Crystal record: SrRuPF (P4/nmm)

The starting structure is a calculated one from the Alexandria database (agm005202971).

How was it computed?
Our DFT code relaxed the cell in r2SCAN, with our DFT code's soft PAW datasets, plane waves to 500 eV, Gaussian smearing of 0.1 eV. That geometry also served for the hybrid HSE06 (our DFT code). A copy was also relaxed with PBEsol (our DFT code) and the machine-learned potential PET-MAD-S 1.6.

Computing times, on virtual CPUs of a shared AMD EPYC server
Method | k-points | One run
r2SCAN (our DFT code) | 9×9×5 | 55 s on 1 CPU
r2SCAN (VASP) | 9×9×5 | not given
PBEsol (our DFT code) | 9×9×5 | 26 s on 1 CPU
r2SCAN+SOC (our DFT code) | 9×9×5 | 86 s on 2 CPUs
HSE06 (our DFT code) | 9×9×5 | 34 s on 8 CPUs
PET-MAD-S 1.6 | n/a | under 1 s on 1 CPU
PBEsol+DMFT (w2dynamics) | 8×8×4 | not given
One run is the wall time to compute the 8-atom cell from scratch, at fixed geometry with those k-points, plus any analysis of its bands, orbitals and charges, which differs between methods. DMFT's k-points and times are for primitive cells, which can have fewer atoms, and one run covers its bands and all the iterations of its loop.

The formation energy's elemental references include orthorhombic P. HSE06 tends to make a metal's bands too wide and its moments too large, so a GGA is often nearer to measurement. The density of states is a broadened average over interpolated bands, and can be 20% or more from the value at the Fermi level itself.

Where are the atoms?
The crystal is tetragonal (P4/nmm). Its primitive cell in POSCAR format:
SrRuPF
1.0
4.0305 0 0
0 4.0305 0
0 0 8.6066
F P Sr Ru
2 2 2 2
Direct
0 0 0.5
0.5 0.5 0.5
0.5 0 0.865
0 0.5 0.135
0.5 0 0.3353
0 0.5 0.6647
0 0 0
0.5 0.5 0

What does the calculation predict?
Formation energy (eV/atom): r2SCAN gives −2.268, PBEsol gives −2.090, PET-MAD-S 1.6 gives −2.286
Volume per atom (Å³): r2SCAN gives 17.48, PBEsol gives 17.09, PET-MAD-S 1.6 gives 17.45
Bulk modulus (GPa): PBEsol gives 92, PET-MAD-S 1.6 gives 84
Density of states at E_F (states/eV per atom): r2SCAN gives 0.26, HSE06 gives 0.18, PBEsol gives 0.29
Shear modulus (GPa): PBEsol gives 48, PET-MAD-S 1.6 gives 45
Debye temperature from elasticity (K): PBEsol gives 372, PET-MAD-S 1.6 gives 360

It has no band gap in r2SCAN. It has none in HSE06 either. Dynamical mean-field theory (PBEsol+DMFT in w2dynamics; U = 4.8 eV and J = 0.62 eV on Ru d; a static U of 12 eV on F p and 2 eV on P p) describes the paramagnet at 600 K. Such results depend on U and J, and some true Mott insulators stay metals. The paramagnet is a Fermi liquid. It has a mass enhancement of 1.1 and no large unscreened d moment.

What is known of its stability?
At 0 K, PBEsol finds no imaginary vibration at the zone centre.